Relaxed structures: TiNbSi4

One point defect at a time was put into TiNbSi4: Si vacancy (site 1 of 4); Ti vacancy. The perfect cell has 30 atoms. Its lattice was held, and the atoms relaxed.

A neutral Si vacancy (site 1 of 4) in TiNbSi4 (Amm2), 30-atom cell, relaxed in PBEsol (VASP):
29
Lattice="-3.5772 -1.7618 -6.7889 3.5772 1.7618 -6.7889 3.5772 -7.0471 0" pbc="T T T"
Nb 1.769 -3.502 -12.147
Si 1.789 -5.284 -10.127
Si 0 -3.513 -10.127
Si 3.577 -3.524 -10.137
Si 1.786 -1.733 -10.089
Si 0.019 -0.006 -10.102
Ti 0 -5.285 -8.162
Ti 3.533 -5.257 -8.173
Ti -0.036 -1.79 -8.162
Ti 3.622 -1.79 -8.173
Si 5.369 -3.575 -7.661
Si 1.785 -3.472 -7.661
Si 1.807 -7.046 -7.632
Si -1.807 -3.525 -7.632
Si 0.166 -0.007 -6.257
Si 3.411 0.007 -6.257
Si -0.002 -7.042 -6.028
Si 0.002 -3.529 -6.028
Si 3.577 -3.524 -6.042
Nb 1.808 -5.307 -5.358
Nb -1.789 -1.762 -5.386
Nb 5.362 -5.26 -5.33
Nb 1.793 -1.787 -5.33
Si 1.791 -7.076 -3.301
Si 3.577 -5.296 -3.338
Si 1.788 -3.525 -3.338
Si -0.019 -1.755 -3.313
Si 1.789 0 -3.34
Ti 3.613 -7.019 -1.373

A neutral Ti vacancy in TiNbSi4 (Amm2), 30-atom cell, relaxed in PBEsol (VASP):
29
Lattice="-3.5772 -1.7618 -6.7889 3.5772 1.7618 -6.7889 3.5772 -7.0471 0" pbc="T T T"
Nb 1.777 -3.524 -12.129
Si 1.789 -5.285 -10.125
Si -0.009 -3.497 -10.071
Si 3.581 -3.517 -10.141
Si 0.009 -0.027 -10.071
Si 1.747 -1.764 -10.03
Ti -0.001 -5.282 -8.16
Ti 3.578 -5.289 -8.16
Ti 3.616 -1.755 -8.18
Si 1.859 -7.172 -7.721
Si -1.703 -3.389 -7.746
Si 1.718 -3.398 -7.721
Si 1.703 -0.135 -7.746
Si 5.366 -3.524 -7.616
Si 0.021 -7.034 -6.053
Si -0.004 -3.494 -6.086
Si 3.556 -3.537 -6.053
Si 0.004 -0.029 -6.086
Si 3.577 0 -6.138
Nb -1.811 -1.763 -5.354
Nb 1.811 -1.76 -5.354
Nb 1.789 -5.285 -5.344
Nb 5.378 -5.285 -5.34
Si 3.574 -5.292 -3.352
Si 0 -1.762 -3.366
Si 1.778 -7.035 -3.347
Si 1.799 -3.535 -3.347
Si 1.83 0.002 -3.241
Ti 3.539 -7.054 -1.391
